Mn3Co3Si2 (P-4m2)

This crystal was derived from Mn3Co3Ga2 (P-4m2; itself made from Fe3Ga by substitution) by replacing Ga by Si.

Method
VASP relaxed the cell in PBEsol, with PBE PAW potentials (Si, Mn_pv, Co), a 500 eV cutoff, Gaussian smearing of 0.1 eV. A copy was also relaxed with the machine-learned potential PET-OMat-S.

Computing times, on virtual CPUs of a shared server
Method | k-points | One run
PBEsol (VASP) | 10×10×5 | 2.5 min on 4 CPUs
PET-OMat-S | n/a | under 1 s on 1 CPU
One run is the wall time to compute the 8-atom cell from scratch, at fixed geometry with those k-points, plus any analysis of its bands, orbitals and charges, which differs between methods.

The density of states is a broadened average over interpolated bands, and can be 20% or more from the value at the Fermi level itself. The formation energy's elemental references include antiferromagnetic fcc Mn. The spins were started parallel, and another order may lie lower.

Structure
data_Mn3Co3Si2
_symmetry_space_group_name_H-M 'P-4m2'
_symmetry_Int_Tables_number 115
_cell_length_a 3.45
_cell_length_b 3.45
_cell_length_c 7.256
_cell_angle_alpha 90
_cell_angle_beta 90
_cell_angle_gamma 90
loop_
_atom_site_label
_atom_site_fract_x
_atom_site_fract_y
_atom_site_fract_z
Mn1 0.5 0.5 0
Mn2 0 0.5 0.2543
Co1 0.5 0 0.2508
Co2 0.5 0.5 0.5
Si1 0 0 0
Si2 0 0 0.5

Stability
At 0 K, PET-OMat-S finds no imaginary vibration in a supercell of 32 atoms.

Properties
Formation energy (eV/atom): PBEsol gives −0.304, PET-OMat-S gives −0.298
Spin moment per atom (μB): PBEsol gives 1.03
Volume per atom (Å³): PBEsol gives 10.80, PET-OMat-S gives 11.33
Bulk modulus (GPa): PET-OMat-S gives 127
Density of states at E_F (states/eV per atom): PBEsol gives 1.04

It has no band gap in PBEsol, and the states at the Fermi level are mainly Co d and Mn d.